Relaxed structures: FeAl6Si2

Films of FeAl6Si2 with (10-10) faces were cut to different thicknesses. Each has the bulk's composition, and bare surfaces. Indices refer to the conventional cell of the ordered crystal (P-62m). The in-plane lattice was held at the bulk's, and all atoms relaxed.

FeAl6Si2 (P-62m), relaxed in PBEsol:
{"group": "P-62m", "cell": {"a": 6.653, "c": 3.548}, "sites": [["Al", "3f", 0, 0.3734, 0], ["Al", "3g", 0, 0.752, 0.5], ["Fe", "1a", 0, 0, 0], ["Si", "2d", "1/3", "2/3", 0.5]]}

The (10-10) surface of FeAl6Si2 (P-62m), 5.8 Å film, spin-polarized, relaxed in r2SCAN:
9
Lattice="6.639 0 0 0 3.57 0 0 0 17.3029" pbc="T T F"
Si 6.568 1.785 6.598
Al 4.829 0 6.691
Al 2.378 1.785 7.215
Al 0.65 0 8.651
Fe 3.254 0 8.651
Al 5.061 1.785 8.651
Al 2.378 1.785 10.088
Al 4.829 0 10.612
Si 6.568 1.785 10.705

The (10-10) surface of FeAl6Si2 (P-62m), 5.8 Å film, spin-polarized, relaxed in PBEsol:
9
Lattice="6.6532 0 0 0 3.5484 0 0 0 17.3029" pbc="T T F"
Si 6.593 1.774 6.602
Al 4.844 0 6.7
Al 2.382 1.774 7.278
Al 0.654 0 8.651
Fe 3.267 0 8.651
Al 5.033 1.774 8.651
Al 2.382 1.774 10.025
Al 4.844 0 10.603
Si 6.593 1.774 10.701

The (10-10) surface of FeAl6Si2 (P-62m), 11.5 Å film, relaxed in r2SCAN:
18
Lattice="6.639 0 0 0 3.57 0 0 0 23.0648" pbc="T T F"
Si 6.629 1.785 6.655
Al 4.937 0 6.818
Al 2.408 1.785 7.278
Fe 3.282 0 8.555
Al 0.743 0 8.67
Al 4.966 1.785 8.737
Al 2.457 1.785 10.034
Si 6.606 1.785 10.621
Al 4.487 0 10.815
Al 1.167 0 12.25
Si 3.286 1.785 12.444
Al 5.776 1.785 13.03
Al 1.646 1.785 14.328
Al 4.063 0 14.395
Fe 6.601 0 14.51
Al 5.728 1.785 15.787
Al 1.617 0 16.247
Si 3.309 1.785 16.41

The (10-10) surface of FeAl6Si2 (P-62m), 11.5 Å film, relaxed in PBEsol:
18
Lattice="6.6532 0 0 0 3.5484 0 0 0 23.0648" pbc="T T F"
Si 6.64 1.774 6.659
Al 4.916 0 6.783
Al 2.418 1.774 7.252
Fe 3.29 0 8.556
Al 0.744 0 8.67
Al 4.98 1.774 8.73
Al 2.464 1.774 10.035
Si 6.624 1.774 10.619
Al 4.516 0 10.822
Al 1.189 0 12.243
Si 3.297 1.774 12.446
Al 5.791 1.774 13.03
Al 1.653 1.774 14.335
Al 4.071 0 14.395
Fe 6.617 0 14.509
Al 5.744 1.774 15.813
Al 1.59 0 16.282
Si 3.314 1.774 16.406

The (10-10) surface of FeAl6Si2 (P-62m), 17.3 Å film, relaxed in r2SCAN:
27
Lattice="6.639 0 0 0 3.57 0 0 0 28.8267" pbc="T T F"
Si 6.633 1.785 6.659
Al 4.944 0 6.833
Al 2.41 1.785 7.297
Fe 3.288 0 8.576
Al 0.752 0 8.703
Al 4.966 1.785 8.747
Al 2.464 1.785 10.06
Si 6.619 1.785 10.604
Al 4.499 0 10.839
Al 1.226 0 12.29
Si 3.298 1.785 12.483
Al 5.807 1.785 12.999
Al 4.165 0 14.413
Fe 6.627 0 14.413
Al 1.62 1.785 14.413
Al 5.807 1.785 15.828
Si 3.298 1.785 16.344
Al 1.226 0 16.537
Al 4.499 0 17.987
Si 6.619 1.785 18.223
Al 2.464 1.785 18.767
Al 0.752 0 20.124
Al 4.966 1.785 20.08
Fe 3.288 0 20.251
Al 2.41 1.785 21.53
Al 4.944 0 21.994
Si 6.633 1.785 22.168

The (10-10) surface of FeAl6Si2 (P-62m), 17.3 Å film, relaxed in PBEsol:
27
Lattice="6.6532 0 0 0 3.5484 0 0 0 28.8267" pbc="T T F"
Si 6.647 1.774 6.652
Al 4.925 0 6.789
Al 2.425 1.774 7.261
Fe 3.298 0 8.567
Al 0.756 0 8.685
Al 4.983 1.774 8.732
Al 2.471 1.774 10.049
Si 6.637 1.774 10.594
Al 4.53 0 10.838
Al 1.228 0 12.272
Si 3.303 1.774 12.476
Al 5.814 1.774 12.991
Al 4.156 0 14.413
Fe 6.636 0 14.413
Al 1.625 1.774 14.413
Al 5.814 1.774 15.835
Si 3.303 1.774 16.351
Al 1.228 0 16.555
Al 4.53 0 17.989
Si 6.637 1.774 18.232
Al 2.471 1.774 18.778
Al 0.756 0 20.141
Al 4.983 1.774 20.095
Fe 3.298 0 20.259
Al 2.425 1.774 21.566
Al 4.925 0 22.038
Si 6.647 1.774 22.174
